Hf2TiGeC4 (P3m1)

Hf2TiGeC4 was built from Hf2TiSiC4 (P3m1; itself made from SiC by substitution) by replacing Si by Ge.

The geometry is from r2SCAN (VASP, 520 eV cutoff) under symmetry constraints. Single-point runs followed with the hybrid HSE06 (VASP).

Computing times, on virtual CPUs of a shared Intel Xeon server
Method | k-points | One run
r2SCAN (VASP) | 8×8×2 | not given
rSCAN (VASP) | 8×8×2 | not given
SCAN+rVV10 (VASP) | 8×8×2 | not given
B3LYP (VASP) | 5×5×1 | not given
HSE06 (VASP) | 5×5×1 | not given
PBEsol+DMFT (w2dynamics) | 14×14×4 | 8.1 min on 8 CPUs
One run is the wall time to compute the 8-atom cell from scratch, at fixed geometry with those k-points, plus any analysis of its bands, orbitals and charges, which differs between methods. DMFT's k-points and times are for primitive cells, which can have fewer atoms, and one run covers its bands and all the iterations of its loop.

The formation energy's elemental references include diamond-cubic C. A mobility here is the drift mobility that phonons alone allow, with no impurities, defects or alloy disorder; a Hall mobility can be 0.6 to 2 times that. It is from the Boltzmann equation at the r2SCAN geometry, with bands fitted to a separate HSE06 run and spin–orbit coupling added. The phonons and couplings are PBEsol's, as the program for them takes no meta-GGA. The phonons are adjusted to match the speeds of sound and zone-centre vibrations of r2SCAN (VASP), and PBEsol's permittivity is lowered by a rule tuned to measured ones. In tests with r2SCAN the mobility was 0.7 to 1.2 times the highest measured one for the purest crystals (Si, Ge, GaAs and InP). Across 33 crystals this ratio was typically 1.3, as it was with PBEsol, and between 0.8 and 5 in four cases out of five. A change of under about 10% can be numerical.

The crystal is trigonal (P3m1). Its primitive cell in fractional coordinates:
a, b, c = 3.456, 3.456, 11.034 Å; α, β, γ = 90°, 90°, 120°
C 0 0 0.7647
C 0.6667 0.3333 0.2348
C 0.3333 0.6667 0.5024
C 0.3333 0.6667 0.9931
Ge 0.3333 0.6667 0.1764
Ti 0 0 0.9447
Hf 0.6667 0.3333 0.4351
Hf 0.3333 0.6667 0.7008

At 0 K, r2SCAN finds no imaginary vibration at the zone centre.

Property | r2SCAN | HSE06
Band gap (eV) | 1.15 | 1.67
Formation energy (eV/atom) | −0.216 | n/a
Volume per atom (Å³) | 14.27 | n/a
Electron mobility at 300 K (mean over directions), in cm²/(V s) | 268 | n/a

In r2SCAN the gap is indirect; the valence edge is mainly C p and Ti d; the conduction edge is mainly Hf d and Ti d. PBEsol in the program Quantum ESPRESSO disagrees on the formation energy, giving −0.018 eV/atom. WC in the program GPAW disagrees on the formation energy, giving −0.019 eV/atom. Dynamical mean-field theory (PBEsol+DMFT in w2dynamics; U = 3.7 eV and J = 0.57 eV on Ti d) describes the paramagnet at 600 K. Such results depend on U and J, and a gap is typically 0.6 eV off. The paramagnet is an insulator, whose states are 14% Ti d just below the gap and 14% just above. It has a gap of about 0.9 eV and no large unscreened d moment.